Relaxed structures: TaW2ReSe8

In TaW2ReSe8, every Re atom was replaced by Mo, Hf or Pt. Each began in the structure of TaW2ReSe8, and the atoms and the lattice relaxed within its symmetry.

TaW2ReSe8 (P-6m2), spin-polarized, unstable to distortion according to a learned potential, relaxed in PBE+D3(BJ) (GPAW):
{"group": "P-6m2", "cell": {"a": 3.33, "c": 25.134}, "sites": [["Re", "1a", 0, 0, 0], ["Se", "2g", 0, 0, 0.1817], ["Se", "2g", 0, 0, 0.3143], ["Se", "2h", "1/3", "2/3", 0.0643], ["Se", "2h", "1/3", "2/3", 0.4319], ["Ta", "1b", 0, 0, 0.5], ["W", "2h", "1/3", "2/3", 0.2478]]}
